Relaxed structures from a DFT study of interstitial Ti in Te (P3121)

They can include metastable forms and reference structures, such as a clean host or a free molecule. Learned potentials proposed many of the starting structures, and made any amorphous part.

A periodic cell (Te117Ti, charge -4), relaxed in r2SCAN+rVV10:
118
Lattice="11.1806 11.6192 5.9455 -11.1806 11.6192 -5.9455 -6.7084 11.6192 11.8911" pbc="T T T"
Te -10.048 11.515 -3.873
Te -7.745 15.465 -3.847
Te -4.941 8.72 -2.016
Te -7.298 12.555 -1.95
Te -9.579 16.393 -1.891
Te -5.045 16.492 -1.949
Te -9.749 14.168 -0.088
Te -4.982 6.672 -0.03
Te -0.65 6.73 0.05
Te -7.283 10.461 -0.013
Te -2.787 10.542 -0.001
Te -5.103 14.413 0.022
Te -11.787 18.321 0.036
Te -2.842 18.251 0.03
Te -7.265 18.435 0.013
Te -0.578 14.374 0.071
Te -0.62 22.126 0.056
Te -7.962 15.264 1.88
Te -5.465 19.703 1.907
Te -1.038 3.82 1.998
Te -3.207 7.723 1.969
Te 1.155 7.725 2.035
Te -5.484 11.525 1.974
Te -1.053 11.59 1.992
Te 3.412 11.581 1.962
Te -12.255 15.351 1.951
Te 1.194 15.446 2.003
Te -14.443 19.349 2.024
Te -1.084 19.283 2.029
Te -9.978 19.361 1.987
Te 3.446 19.387 2
Te -3.313 23.232 1.99
Te -3.478 15.519 2.067
Te -5.724 16.758 3.56
Te -7.28 20.679 3.806
Te -7.326 12.466 3.946
Te 1.625 12.686 3.927
Te 6.148 12.712 3.892
Te -9.783 16.161 3.859
Te 3.921 16.568 3.934
Te -2.843 4.845 3.959
Te -5 8.753 3.999
Te -0.616 8.805 4.012
Te 3.89 8.808 3.959
Te -2.951 12.744 3.963
Te -0.645 16.467 3.985
Te -2.906 20.214 3.993
Te 1.619 20.34 4.008
Te -11.75 20.365 3.97
Te -0.758 24.009 4.005
Te -5.1 24.182 3.983
Te -7.68 18.295 5.471
Te -5.147 14.116 5.831
Te -3.032 17.923 5.845
Te -2.854 10.607 5.936
Te 6.088 10.639 5.901
Te 1.641 10.652 5.936
Te -9.565 14.214 5.903
Te 3.884 14.478 5.917
Te 8.396 14.477 5.888
Te -11.775 18.295 5.937
Te -9.502 22.236 5.925
Te -2.93 25.999 5.905
Te -0.635 14.421 5.957
Te 1.658 18.292 5.997
Te -0.688 21.904 5.996
Te -5.08 22.056 5.967
Te -14.002 22.213 5.988
Te -7.302 26.057 5.961
Ti -5.512 16.865 6.201
Te -7.53 15.35 7.781
Te 3.427 11.786 7.886
Te -3.66 15.522 7.908
Te 1.157 15.499 7.926
Te 5.684 15.479 7.909
Te -9.872 19.306 7.855
Te -3.256 23.127 7.927
Te 1.224 23.113 7.946
Te -7.705 23.203 7.931
Te -9.987 27.1 7.932
Te -5.499 11.389 8.045
Te -1.087 11.634 7.951
Te -5.141 19.126 7.98
Te 3.575 19.338 7.973
Te -12.189 23.227 7.958
Te -5.49 27.052 7.951
Te -0.766 19.362 8.087
Te -9.374 16.497 9.812
Te -7.158 20.226 9.81
Te 1.617 12.731 9.915
Te 3.917 16.506 9.918
Te -0.566 16.639 9.884
Te -0.54 24.105 9.943
Te -9.489 24.23 9.923
Te -5.02 24.166 9.924
Te -2.819 28.085 9.902
Te -5.056 32.027 9.949
Te -7.191 12.565 9.981
Te -2.826 12.654 9.958
Te -2.533 20.398 10.013
Te 1.866 20.404 9.987
Te -7.256 28.063 9.96
Te -5.04 16.641 10.198
Te -0.606 14.507 11.879
Te 1.72 18.3 11.941
Te 6.149 18.312 11.935
Te -0.558 22.023 11.922
Te 3.874 21.992 11.939
Te -5.051 22.091 11.881
Te -2.785 26.043 11.889
Te -5.025 29.912 11.934
Te -5.055 14.454 12.017
Te -2.744 18.305 11.965
Te 1.257 23.218 13.908
Te -1 27.152 13.85
Te 3.501 19.298 13.956
Te -0.945 19.369 13.958
Te 1.712 20.355 15.916

A periodic cell (Te54Ti, charge -4), relaxed in r2SCAN+rVV10:
55
Lattice="-13.4167 0 0 -6.7084 -11.6192 0 -6.7084 3.8731 11.8911" pbc="T T T"
Te -5.158 -8.895 0.016
Te -16.305 -5.004 0.012
Te -9.667 -1.118 0.002
Te -7.448 -5.217 0.073
Te -3.129 -0.071 1.799
Te -7.782 -7.524 1.949
Te -14.473 -3.819 1.931
Te -5.558 -3.822 1.939
Te -9.954 -3.716 1.935
Te -7.876 0.123 1.897
Te -16.709 -7.668 1.987
Te -12.175 -7.611 1.979
Te -12.369 0.149 2.023
Te -4.911 0.885 3.746
Te -9.593 -6.491 3.811
Te -7.463 -2.856 3.772
Te -11.813 -2.618 3.807
Te -20.867 -10.161 3.941
Te -13.936 -6.607 3.939
Te -16.273 -2.789 3.891
Te -9.562 1.22 3.869
Te -18.42 -6.611 3.958
Ti -16.266 0.23 5.533
Te -5.163 -1.25 5.826
Te -7.451 -5.038 5.883
Te -11.758 -4.867 5.925
Te -9.576 -0.979 5.859
Te -18.601 -8.942 5.987
Te -13.968 -8.773 5.95
Te -16.362 -5.173 5.969
Te -23.057 -8.841 6.105
Te -14.102 -1.354 6.059
Te -16.513 -7.673 7.927
Te -18.913 -3.745 7.886
Te -9.969 -3.686 7.878
Te -7.668 0.147 7.878
Te -12.05 0.201 7.932
Te -12.049 -7.644 7.986
Te -14.444 -4.007 7.984
Te -20.908 -7.423 8.059
Te -16.225 -0.089 8.248
Te -22.888 -6.566 9.843
Te -18.373 -6.601 9.819
Te -20.677 -2.752 9.837
Te -11.693 -2.683 9.845
Te -18.371 1.057 9.801
Te -9.404 1.249 9.806
Te -13.909 -6.55 9.864
Te -16.234 -2.92 9.888
Te -13.739 1.207 9.924
Te -16.434 -5.239 11.755
Te -18.511 -1.075 11.843
Te -11.889 2.541 11.768
Te -20.739 2.708 11.833
Te -20.781 -4.93 11.856

A periodic cell (Te117Ti, charge -3, atomic moments summing to 0.6 μB), relaxed in r2SCAN+rVV10:
118
Lattice="11.1806 11.6192 5.9455 -11.1806 11.6192 -5.9455 -6.7084 11.6192 11.8911" pbc="T T T"
Te -9.953 11.654 -3.97
Te -4.98 16.522 -2.051
Te -5.089 8.886 -2.035
Te -7.299 12.713 -1.978
Te -9.524 16.56 -1.973
Te -5.115 6.733 -0.079
Te -2.862 10.582 -0.054
Te -0.56 6.726 0.007
Te -7.319 10.624 0.003
Te -9.536 14.46 0.021
Te -5.058 14.48 -0.044
Te -11.758 18.21 0.019
Te -7.237 18.332 0.006
Te -2.782 18.315 0.033
Te -0.521 22.238 -0.026
Te -0.641 14.178 0.122
Te -3.334 7.74 1.897
Te -12.226 15.505 1.935
Te -14.567 19.291 1.948
Te -1.022 3.888 1.979
Te 3.449 3.887 1.988
Te 1.204 7.713 2.015
Te -1.071 11.454 1.993
Te 3.386 11.55 1.999
Te -5.54 11.648 1.976
Te -7.722 15.495 1.97
Te -3.272 15.457 1.976
Te -9.985 19.254 2.017
Te -5.496 19.424 1.995
Te 3.407 19.407 2.009
Te -3.297 23.288 2.012
Te 1.137 15.083 2.134
Te -1.075 19.375 2.068
Te -2.864 4.945 3.929
Te -5.173 8.719 3.852
Te 3.955 8.758 3.936
Te -7.358 12.678 3.947
Te -5.037 16.574 3.931
Te -0.631 8.716 3.991
Te 1.54 12.537 3.991
Te -2.866 12.563 3.956
Te 6.129 12.654 3.989
Te -0.631 16.363 4.016
Te -9.51 16.537 3.971
Te 3.835 16.521 3.986
Te -11.753 20.307 3.992
Te -7.302 20.438 3.964
Te -2.881 20.504 3.991
Te 1.617 20.456 3.974
Te -16.036 20.679 3.963
Te -0.584 24.309 3.967
Te -5.185 24.391 3.977
Te -7.477 25.903 5.748
Te -7.309 10.613 5.948
Te -2.887 10.556 5.925
Te 3.803 14.412 5.937
Te -5.093 14.483 5.913
Te 1.603 18.347 5.925
Te -2.832 18.359 5.931
Te -14.098 22.022 5.902
Te 1.612 10.396 5.972
Te 6.137 10.593 5.979
Te -0.651 14.309 5.988
Te -9.522 14.469 5.972
Te 8.366 14.48 5.967
Te -11.719 18.269 6.037
Te -7.275 18.353 5.966
Te -9.629 22.078 5.957
Te -0.606 22.23 5.964
Te -5.108 22.306 5.967
Te -2.881 26.15 5.962
Te -5.526 11.837 7.829
Te -9.958 27.04 7.793
Te 3.344 11.553 7.916
Te 1.144 15.426 7.945
Te -7.727 15.534 7.94
Te -3.24 15.49 7.914
Te 5.565 15.481 7.904
Te -5.467 19.401 7.932
Te -1.031 19.367 7.934
Te 3.404 19.367 7.895
Te -7.753 23.272 7.887
Te -3.305 23.316 7.948
Te -0.953 11.507 7.976
Te -9.928 19.42 7.985
Te -12.219 23.266 7.98
Te 1.166 23.266 7.954
Te -5.436 27.27 8.128
Ti -5.034 29.554 9.704
Te 1.438 12.479 9.858
Te -2.801 12.575 9.898
Te -7.282 12.746 9.871
Te -0.676 16.422 9.894
Te 3.691 16.438 9.869
Te -5.018 16.549 9.89
Te -9.515 16.572 9.923
Te 1.635 20.334 9.926
Te -2.8 20.421 9.923
Te -7.23 20.459 9.915
Te -9.458 24.349 9.898
Te -0.622 24.333 9.937
Te -5.049 24.392 9.93
Te -7.369 28.056 10.014
Te -2.634 28.347 10.143
Te 5.986 18.262 11.669
Te 1.653 18.252 11.84
Te -0.675 14.294 11.881
Te -5.028 14.46 11.879
Te -2.786 18.341 11.911
Te -5.064 22.182 11.896
Te -0.587 22.23 11.924
Te -2.839 26.005 12.022
Te -5.269 29.638 12.331
Te -0.915 19.342 13.837
Te 1.208 23.255 13.9
Te -1.063 27.083 13.942
Te 3.795 19.346 14.007
Te 1.865 20.331 15.864

A periodic cell (Te117Ti, charge -3, atomic moments summing to 0.6 μB), relaxed in r2SCAN+rVV10:
118
Lattice="11.1806 11.6192 5.9455 -11.1806 11.6192 -5.9455 -6.7084 11.6192 11.8911" pbc="T T T"
Te -10.158 11.558 -3.995
Te -5.093 8.829 -1.987
Te -7.319 12.664 -2.046
Te -9.57 16.541 -2.04
Te -5.18 16.596 -2.008
Te -9.728 14.136 -0.397
Te -0.694 22.112 -0.054
Te -5.098 6.746 0.03
Te -0.584 6.745 0.022
Te -7.368 10.597 0.003
Te -2.859 10.619 0.022
Te -5.093 14.484 0.042
Te -0.568 14.488 -0.038
Te -7.481 18.133 0.012
Te -2.898 18.257 -0.033
Te -12.113 15.758 1.715
Te -1.05 11.706 1.949
Te 3.524 11.685 1.887
Te 1.235 15.514 1.944
Te -5.616 19.295 1.921
Te -1.118 19.308 1.94
Te -14.469 19.423 1.944
Te -10.023 19.415 1.949
Te -3.39 23.104 1.923
Te 3.379 3.837 1.953
Te -1.107 3.853 1.96
Te -3.351 7.832 2.003
Te 1.252 7.812 1.976
Te -5.711 11.731 1.989
Te -3.226 15.504 1.984
Te -7.61 15.781 1.984
Te 3.408 19.387 1.977
Ti -9.894 14.244 2.218
Te -7.494 12.998 3.83
Te -0.963 24.073 3.828
Te -2.892 4.909 3.915
Te 3.78 8.777 3.88
Te -0.595 8.898 3.882
Te 6.072 12.594 3.941
Te -2.838 12.708 3.94
Te 1.693 12.699 3.882
Te -0.557 16.539 3.933
Te -7.364 20.331 3.927
Te -2.947 20.312 3.913
Te -11.797 20.436 3.937
Te 1.579 20.404 3.947
Te -5.148 24.208 3.926
Te -5.182 8.912 3.975
Te -9.555 16.395 3.983
Te -4.88 16.592 4.034
Te 3.855 16.577 3.964
Te -0.852 22.032 5.807
Te -2.945 26.017 5.816
Te -0.629 6.794 5.854
Te 5.952 10.444 5.856
Te -2.85 10.609 5.918
Te 1.623 10.58 5.864
Te -0.584 14.459 5.945
Te 3.836 14.46 5.934
Te -9.539 22.177 5.925
Te -5.137 22.155 5.914
Te -7.298 26.069 5.947
Te 8.275 14.403 5.961
Te -5.054 14.482 5.973
Te -2.857 18.234 5.957
Te -11.847 18.34 5.951
Te -7.313 18.295 5.977
Te 1.617 18.339 5.973
Te -14.028 22.21 5.956
Te -9.559 14.344 6.147
Te 1.063 23.094 7.834
Te -5.614 11.609 7.889
Te -1.044 11.629 7.901
Te 3.423 11.588 7.878
Te 1.185 15.498 7.931
Te 5.623 15.486 7.923
Te -10.037 19.371 7.93
Te -1.08 19.375 7.946
Te -12.193 23.221 7.905
Te -7.776 23.242 7.921
Te -3.289 23.298 7.867
Te -10.052 27.125 7.934
Te -5.458 27.132 7.874
Te -7.801 15.469 8.038
Te -3.265 15.478 7.955
Te -5.533 19.367 7.951
Te 3.355 19.393 7.986
Te -0.554 24.442 9.717
Te -5.056 24.363 9.845
Te -7.28 28.199 9.843
Te -7.373 12.636 9.898
Te 1.655 12.646 9.878
Te -2.824 12.659 9.889
Te -5.081 16.536 9.917
Te -0.606 16.554 9.905
Te 3.857 16.55 9.904
Te -7.315 20.425 9.917
Te -2.845 20.442 9.915
Te -9.574 24.311 9.911
Te -2.735 28.199 9.891
Te -5.081 32.041 9.883
Te -9.604 16.547 9.978
Te 1.567 20.417 10.029
Te -5.034 22.289 11.846
Te -5.119 14.413 11.874
Te -0.61 14.436 11.899
Te -2.887 18.264 11.895
Te 1.628 18.265 11.941
Te 6.086 18.384 11.877
Te 3.78 22.198 11.909
Te -2.764 26.109 11.86
Te -5.073 29.94 11.884
Te -0.647 21.993 12.02
Te -1.145 19.228 13.914
Te 3.418 19.321 13.891
Te 1.145 23.082 13.868
Te -1.029 27.137 13.892
Te 1.566 20.374 15.825

A periodic cell (Te117Ti, charge -3, atomic moments summing to 0.7 μB), relaxed in r2SCAN+rVV10:
118
Lattice="11.1806 11.6192 5.9455 -11.1806 11.6192 -5.9455 -6.7084 11.6192 11.8911" pbc="T T T"
Te -9.95 11.554 -3.969
Te -5.044 8.747 -1.985
Te -7.294 12.673 -1.989
Te -9.491 16.573 -1.976
Te -4.958 16.594 -1.963
Te -0.582 22.137 -0.052
Te -5.068 6.641 0.01
Te -0.561 6.663 0.031
Te -7.263 10.612 0.024
Te -9.45 14.497 0.024
Te -4.974 14.479 0
Te -11.669 18.228 0.03
Te -7.177 18.4 0.007
Te -2.863 10.409 0.068
Te -0.678 14.107 0.181
Te -2.546 18.504 0.166
Te -7.661 15.632 1.943
Te -14.317 19.187 1.933
Te 3.33 19.311 1.93
Te -0.981 3.816 1.994
Te 3.509 3.878 2.002
Te -3.261 7.623 1.997
Te 1.207 7.721 2
Te 3.397 11.601 2.003
Te -5.469 11.667 1.966
Te -3.13 15.325 1.985
Te -12.248 15.497 2.046
Te -9.949 19.345 2.003
Te -5.397 19.464 1.983
Te -3.25 23.216 1.995
Te -1.084 11.352 2.079
Te 1.096 15.149 2.098
Te -0.879 19.305 2.275
Te -16.067 20.678 3.648
Te 3.945 8.834 3.949
Te -7.238 12.919 3.854
Te -9.474 16.625 3.929
Te -4.906 16.586 3.882
Te -2.777 4.868 3.986
Te -5.003 8.725 3.972
Te -0.609 8.778 3.965
Te -2.835 12.56 4.016
Te 1.586 12.641 3.993
Te 6.09 12.753 3.964
Te 3.841 16.569 3.957
Te -11.751 20.34 3.966
Te -7.224 20.446 3.954
Te 1.747 20.426 4.019
Te -9.504 24.231 3.989
Te -0.524 24.246 3.986
Te -5.01 24.297 3.977
Te -0.581 16.391 4.054
Te -2.764 20.404 4.11
Te -7.246 10.883 5.823
Te 6.136 10.64 5.944
Te -9.524 14.528 5.925
Te -5.046 14.525 5.917
Te -7.253 18.343 5.943
Te -2.802 10.47 6.017
Te 1.698 10.512 5.999
Te 8.391 14.428 5.975
Te 3.854 14.467 5.957
Te -11.79 18.244 5.976
Te -2.804 18.279 6.041
Te 1.684 18.323 5.99
Te -14.03 22.098 5.96
Te -9.496 22.151 5.977
Te -5.065 22.232 6.012
Te -0.544 22.191 6.015
Te -2.767 26.023 6.013
Te -7.261 26.077 5.959
Te -0.598 14.304 6.053
Te -5.499 11.953 7.833
Te 3.482 11.609 7.929
Te -7.74 15.537 7.942
Te 5.666 15.462 7.926
Te -9.985 19.302 7.934
Te -12.233 23.182 7.944
Te -5.518 27.162 7.919
Te -1.016 11.514 7.995
Te 1.196 15.428 7.977
Te -3.241 15.479 7.955
Te -1.029 19.349 8.007
Te -5.497 19.369 7.957
Te 3.462 19.366 7.959
Te -7.742 23.212 7.982
Te -3.337 23.273 8.007
Te 1.216 23.296 7.969
Te -9.901 27.14 7.967
Te -7.398 28.332 9.825
Te -2.789 12.631 9.935
Te -7.279 12.754 9.865
Te -9.528 16.529 9.935
Te -5.027 16.538 9.923
Te 3.882 16.533 9.907
Te -7.306 20.394 9.934
Te 1.682 20.414 9.936
Te -0.608 24.383 9.9
Te -0.569 16.474 9.984
Te -2.816 20.432 9.956
Te -9.509 24.239 9.975
Te -5.178 24.337 10.003
Te -2.944 28.19 9.98
Ti -7.15 30.967 10.294
Te -4.979 14.445 11.92
Te 6.231 18.204 11.875
Te -2.812 18.325 11.927
Te 1.707 18.304 11.875
Te -5.076 22.16 11.941
Te -0.559 22.297 11.905
Te -2.884 26.042 11.925
Te -0.537 14.394 11.952
Te -5.317 29.632 12.045
Te 3.676 19.78 13.539
Te -0.966 19.383 13.838
Te 1.167 23.504 13.807
Te -1.102 27.12 13.881
Te 1.707 20.517 15.554

A periodic cell (Te117Ti, charge -1, atomic moments summing to 0.8 μB), relaxed in r2SCAN+rVV10:
118
Lattice="11.1806 11.6192 5.9455 -11.1806 11.6192 -5.9455 -6.7084 11.6192 11.8911" pbc="T T T"
Te -9.971 11.584 -3.955
Te -5.143 8.763 -1.952
Te -9.701 16.454 -2.008
Te -5.061 16.548 -1.989
Te -7.354 12.683 -1.946
Te -12.027 18.093 -0.161
Te -7.383 18.577 -0.248
Te -5.173 6.648 -0.026
Te -0.715 6.605 -0.047
Te -7.337 10.603 0.036
Te -2.854 10.562 0.035
Te -9.568 14.455 0.042
Te -5.093 14.5 0.026
Te -0.627 14.463 0.021
Te -0.602 22.188 0.01
Te -2.872 18.356 0.078
Ti -7.95 20.643 1.406
Te 1.076 7.65 1.924
Te 3.382 11.686 1.925
Te -1.076 3.8 1.965
Te 3.36 3.862 2.005
Te -3.307 7.649 1.97
Te -5.524 11.628 2.005
Te -1.044 11.589 2.008
Te -12.218 15.519 2.019
Te -3.307 15.509 2.029
Te 1.181 15.482 2.002
Te -7.764 15.55 1.997
Te -14.483 19.336 1.97
Te 3.426 19.337 2
Te -0.998 19.359 2.013
Te -10.093 19.174 2.067
Te -3.157 23.251 2.069
Te -5.566 19.555 2.338
Te 3.764 8.903 3.689
Te -2.939 4.791 3.922
Te -0.842 8.519 3.854
Te -5.094 8.729 3.953
Te -2.836 12.612 3.978
Te 1.633 12.568 3.974
Te 6.048 12.606 3.993
Te -7.284 12.693 3.99
Te 3.798 16.414 3.984
Te -9.522 16.531 4.011
Te -0.606 16.507 3.99
Te -5.087 16.553 4.013
Te -11.85 20.411 4.04
Te 1.65 20.376 3.987
Te -9.555 24.2 3.98
Te -0.564 24.243 3.991
Te -2.643 20.46 4.064
Te -4.819 24.372 4.096
Te -7.272 20.638 4.267
Te 1.384 10.282 5.753
Te -2.885 10.526 5.943
Te 8.285 14.395 5.93
Te -7.297 10.601 5.954
Te 6.088 10.58 6.048
Te 3.819 14.336 5.963
Te -9.543 14.429 5.98
Te -0.603 14.413 5.959
Te -5.074 14.452 5.975
Te -11.841 18.32 5.982
Te -7.403 18.28 6.026
Te 1.628 18.295 5.966
Te -2.78 18.353 5.987
Te -14.025 22.196 5.953
Te -9.649 22.207 6.027
Te -0.561 22.17 6.007
Te -7.332 26.041 5.954
Te -2.833 25.984 5.974
Te -4.921 22.3 6.065
Te -1.008 11.518 7.89
Te -5.504 11.614 7.942
Te 1.202 15.441 7.936
Te 5.675 15.437 7.934
Te -3.276 15.481 7.946
Te -5.589 19.338 7.949
Te 3.449 19.328 7.931
Te -10.019 27.083 7.932
Te -5.564 27.113 7.949
Te -7.773 15.478 7.954
Te -10.054 19.345 7.974
Te -0.985 19.362 7.971
Te -12.268 23.248 7.956
Te -7.807 23.242 7.977
Te -3.16 23.316 8.035
Te 1.228 23.259 7.985
Te 3.692 11.677 8.172
Te -7.314 12.649 9.911
Te -2.787 12.618 9.879
Te -9.626 16.482 9.913
Te -5.097 16.499 9.913
Te -0.583 16.495 9.913
Te 3.876 16.481 9.902
Te -7.373 20.363 9.929
Te -2.827 20.401 9.894
Te 1.675 20.389 9.924
Te -5.088 24.315 9.92
Te -7.349 28.157 9.932
Te -2.848 28.176 9.909
Te -5.074 32.011 9.907
Te -9.594 24.265 9.957
Te -0.545 24.333 9.957
Te -2.874 18.302 11.842
Te -5.094 14.419 11.892
Te -0.637 14.433 11.901
Te 1.658 18.301 11.895
Te 6.064 18.293 11.894
Te -5.112 22.223 11.863
Te -0.597 22.202 11.896
Te -2.87 26.1 11.884
Te -5.084 29.941 11.909
Te -1.076 19.373 13.765
Te 3.395 19.366 13.905
Te 1.15 23.214 13.911
Te -1.083 27.073 13.898
Te 1.595 20.387 15.892

A periodic cell (Te54Ti, charge -1, atomic moments summing to 0.7 μB), relaxed in r2SCAN+rVV10:
55
Lattice="-13.4167 0 0 -6.7084 -11.6192 0 -6.7084 3.8731 11.8911" pbc="T T T"
Te -13.925 -8.873 0.037
Te -18.478 -8.803 0.005
Te -7.343 -5.069 0.02
Te -16.221 -4.996 0.015
Te -9.478 -1.087 0.021
Te -5.12 -1.387 0.117
Te -7.953 -7.749 1.828
Te -16.706 -7.708 2.008
Te -14.382 -3.857 2.027
Te -3.314 -0.249 2.04
Te -7.66 -0.01 2.023
Te -12.189 0.091 1.969
Te -12.08 -7.7 2.062
Te -5.462 -3.991 2.068
Te -9.709 -3.71 2.139
Te -9.636 -6.735 3.83
Te -18.51 -6.644 3.943
Te -14.011 -6.588 3.932
Te -11.634 -2.752 3.915
Te -5.066 0.856 3.946
Te -13.945 1.118 3.911
Te -9.44 1.056 3.931
Te -7.293 -2.974 4.003
Te -16.135 -2.804 3.978
Te -9.718 -8.994 5.909
Te -14.006 -8.753 5.911
Te -7.502 -5.263 5.86
Te -11.848 -4.969 5.918
Te -13.95 -1.033 5.947
Te -18.445 -8.812 5.954
Te -16.207 -4.94 6.003
Te -18.545 -1.272 5.971
Te -9.517 -1.105 5.958
Te -16.639 0.291 7.838
Te -16.686 -7.751 7.934
Te -21.173 -7.694 7.857
Te -12.208 -7.592 7.874
Te -10.016 -3.914 7.852
Te -12.182 0.037 7.946
Te -7.699 0.015 7.939
Te -14.375 -3.814 7.95
Te -18.711 -3.786 8.089
Te -18.426 1.293 9.713
Te -13.997 -6.583 9.847
Te -20.812 -2.881 9.823
Te -15.946 -2.3 9.802
Te -18.485 -6.855 9.907
Te -22.886 -6.719 9.857
Te -11.714 -2.806 9.856
Te -9.457 1.013 9.909
Te -13.899 1.124 9.883
Ti -18.29 -3.281 10.856
Te -16.564 -5.249 11.835
Te -18.437 -0.823 11.861
Te -20.68 2.86 11.887

A periodic cell (Te54Ti, charge +1, atomic moments summing to 0.8 μB), relaxed in r2SCAN+rVV10:
55
Lattice="-13.4167 0 0 -6.7084 -11.6192 0 -6.7084 3.8731 11.8911" pbc="T T T"
Te -11.734 -4.955 0.025
Te -5.076 -1.061 0.024
Te -16.327 -5.036 0.067
Te -7.333 -4.917 0.075
Te -12.127 0.093 1.741
Te -16.657 -7.569 1.917
Te -9.9 -3.864 1.92
Te -7.732 -0.025 1.939
Te -12.212 -7.719 1.986
Te -7.776 -7.673 1.967
Te -14.51 -3.858 1.981
Te -5.502 -3.859 2.045
Te -3.293 -0.002 1.983
Te -16.171 -10.33 3.753
Te -13.85 1.048 3.775
Te -18.446 -6.664 3.918
Te -13.987 -6.677 3.926
Te -9.515 -6.705 3.949
Te -11.789 -3.01 3.897
Te -5.049 1.03 3.932
Te -16.182 -2.799 3.99
Te -7.294 -2.826 3.972
Ti -11.569 -0.346 4.592
Te -22.965 -8.857 5.948
Te -14.064 -8.871 5.948
Te -18.459 -8.815 5.94
Te -20.72 -4.964 5.975
Te -16.246 -4.956 5.971
Te -18.507 -1.076 5.961
Te -11.863 -5.187 6.083
Te -9.546 -1.303 6.139
Te -13.767 -0.957 6.181
Te -21.228 -7.754 7.934
Te -12.248 -7.768 7.932
Te -16.649 -7.717 7.937
Te -18.925 -3.847 7.936
Te -16.717 0.03 7.93
Te -10.056 -4.033 7.98
Te -14.475 -3.928 7.973
Te -7.743 0.137 7.957
Te -12.115 0.152 8.2
Te -22.965 -6.661 9.871
Te -18.429 -6.687 9.859
Te -14.033 -6.747 9.888
Te -11.76 -2.852 9.891
Te -20.681 -2.789 9.878
Te -16.228 -2.803 9.88
Te -18.47 1.051 9.883
Te -14.036 1.14 10.008
Te -9.473 1.126 9.953
Te -7.42 2.6 11.833
Te -20.691 -4.896 11.878
Te -16.26 -4.923 11.889
Te -11.788 -4.943 11.862
Te -16.259 2.783 11.884

A periodic cell (Te54Ti, charge +1, atomic moments summing to 0.8 μB), relaxed in r2SCAN+rVV10:
55
Lattice="-13.4167 0 0 -6.7084 -11.6192 0 -6.7084 3.8731 11.8911" pbc="T T T"
Te -16.275 -4.961 0.011
Te -9.587 -1.1 0.031
Te -5.066 -1.065 0.039
Te -9.576 -8.798 0.062
Te -11.753 -4.91 0.057
Te -16.788 -7.755 1.943
Te -7.689 -7.709 1.915
Te -12.111 -7.656 2.002
Te -14.483 -3.827 1.996
Te -5.497 -3.828 2.009
Te -9.897 -3.624 1.968
Te -3.288 0.008 2.014
Te -12.254 0.12 1.962
Te -7.747 0.057 1.978
Te -11.7 -2.626 3.844
Te -18.463 -6.682 3.944
Te -14.102 -6.608 3.852
Te -9.214 -6.258 3.853
Te -9.474 1.105 3.945
Te -16.231 -2.815 3.978
Te -7.219 -2.763 3.972
Te -5.048 0.922 4.019
Te -14.011 1.128 3.951
Ti -11.525 -7.223 4.737
Te -11.759 -4.746 5.946
Te -9.819 -9.063 5.956
Te -18.517 -8.799 5.978
Te -13.914 -8.72 5.955
Te -20.71 -4.991 6.044
Te -16.246 -4.951 5.978
Te -13.996 -1.003 5.955
Te -9.481 -1.011 5.963
Te -18.533 -1.323 6.101
Te -21.313 -7.722 7.834
Te -12.201 0.08 7.932
Te -16.735 -7.709 7.972
Te -12.179 -7.632 7.988
Te -18.909 -3.959 8.026
Te -14.487 -3.833 7.981
Te -9.813 -3.788 8.034
Te -16.738 -0.187 8.013
Te -7.717 0.036 7.963
Te -22.983 -6.689 9.854
Te -18.513 -6.663 9.909
Te -14.073 -6.571 9.926
Te -16.244 -2.764 9.917
Te -11.693 -2.758 9.87
Te -18.455 1.006 9.911
Te -13.957 1.13 9.869
Te -9.499 1.082 9.889
Te -20.746 -2.901 9.953
Te -20.909 -5.128 11.794
Te -11.885 -4.955 11.877
Te -13.975 -1.002 11.889
Te -7.341 2.876 11.887
